Relaxed structures: WMo

A uniaxial stress strained WMo along [1-100]. Positive strain is tensile. Indices refer to the conventional cell of the ordered crystal (R3). On the cubic axes of the simpler crystal in which Mo and W aren't told apart, [1-100] is of the type <211>. The atoms and the rest of the lattice relaxed, so that the only stress is the imposed one.

WMo (R3), relaxed in PBE (Quantum ESPRESSO):
{"group": "R3", "cell": {"a": 7.155, "c": 8.76}, "sites": [["Mo", "3a", 0, 0, 0.5007], ["Mo", "9b", 0.0824, 0.4157, 0.4167], ["W", "3a", 0, 0, 0.9992], ["W", "9b", 0.0001, 0.751, 0.2501]]}

WMo (R3), -0.5% uniaxial strain along [1-100], relaxed in PBE (Quantum ESPRESSO):
8
Lattice="2.0522 2.9239 -3.5826 -4.1136 2.9304 0 2.0522 2.9239 3.5825" pbc="T T T"
Mo 2.05 5.119 -1.784
W -0.006 6.583 -1.785
Mo -2.568 5.123 -0.899
W 0 0.007 0
Mo -0.005 4.384 0
W -1.543 6.585 0.891
W 1.529 6.581 0.893
Mo 0.502 5.121 2.684

WMo (R3), +0.5% uniaxial strain along [1-100], relaxed in PBE (Quantum ESPRESSO):
8
Lattice="2.0789 2.9163 -3.573 -4.1489 2.9099 0 2.0789 2.9162 3.573" pbc="T T T"
Mo 2.081 5.102 -1.78
W 0.008 6.556 -1.779
Mo -2.584 5.097 -0.897
W 0 0.007 0
Mo 0.005 4.365 0
W -1.545 6.554 0.889
W 1.557 6.558 0.891
Mo 0.518 5.1 2.676

WMo (R3), +1% uniaxial strain along [1-100], relaxed in PBE (Quantum ESPRESSO):
8
Lattice="2.0922 2.9125 -3.5683 -4.1666 2.8997 0 2.0922 2.9124 3.5683" pbc="T T T"
Mo 2.096 5.094 -1.778
W 0.014 6.543 -1.777
Mo -2.592 5.085 -0.896
W 0 0.007 0
Mo 0.009 4.356 0
W -1.546 6.539 0.888
W 1.571 6.547 0.889
Mo 0.527 5.09 2.672

WMo (R3), +1% uniaxial strain along [1-100], other dimensions held, relaxed in PBE (Quantum ESPRESSO):
8
Lattice="2.0863 2.92 -3.5777 -4.1725 2.92 0 2.0863 2.92 3.5777" pbc="T T T"
Mo 2.086 5.11 -1.783
W 0.001 6.569 -1.781
Mo -2.602 5.11 -0.898
W 0 0.007 0
Mo 0.001 4.374 0.001
W -1.559 6.568 0.89
W 1.558 6.571 0.892
Mo 0.516 5.11 2.679
